Computed properties of BaLa2HfO6 (R32)

BaLa2HfO6 was modelled from BaSc2HfO6 (R32; itself made from LaAlO3 by substitution) by replacing Sc by La.

Method
We optimised the atoms and lattice with plane-wave PBEsol in VASP, keeping the symmetry. For comparison we relaxed it with the machine-learned potential MACE-MPA-0.

Computing times, on virtual CPUs of a shared server
Method | k-points | One run
PBEsol (VASP) | 7×7×7 | 4.5 min on 2 CPUs
MACE-MPA-0 | n/a | under 1 s on 1 CPU
One run is the wall time to compute the 10-atom cell from scratch, at fixed geometry with those k-points, plus any analysis of its bands, orbitals and charges, which differs between methods.

A machine-learned potential finds that this structure, once disturbed, distorts and gains at least 238 meV per atom.

Structure
The crystal is trigonal (R32). Its primitive cell in JSON:
{"lattice_angstrom": [[3.1129, 1.7973, 5.155], [-3.1129, 1.7973, 5.155], [0.0, -3.5945, 5.155]], "species": ["O", "O", "O", "O", "O", "O", "La", "La", "Ba", "Hf"], "fractional": [[0.688, 0.0, 0.312], [0.0, 0.312, 0.688], [0.312, 0.688, 0.0], [0.9007, 0.5, 0.0993], [0.0993, 0.9007, 0.5], [0.5, 0.0993, 0.9007], [0.7509, 0.7509, 0.7509], [0.2491, 0.2491, 0.2491], [0.5, 0.5, 0.5], [0.0, 0.0, 0.0]]}

Properties
Property | Method and value
Band gap (eV) | PBEsol gives 2.28
Formation energy (eV/atom) | PBEsol gives −3.097, MACE-MPA-0 gives −3.154
Volume per atom (Å³) | PBEsol gives 17.30, MACE-MPA-0 gives 17.68
Harmonic-mean electron mass (m_e) | PBEsol gives 0.512

In PBEsol the gap is direct; the valence edge is mainly O p; the conduction edge is mainly Hf d and Hf s.

Stability
At 0 K, MACE-MPA-0 finds it unstable, with imaginary vibration at the zone centre (down to 250i cm⁻¹).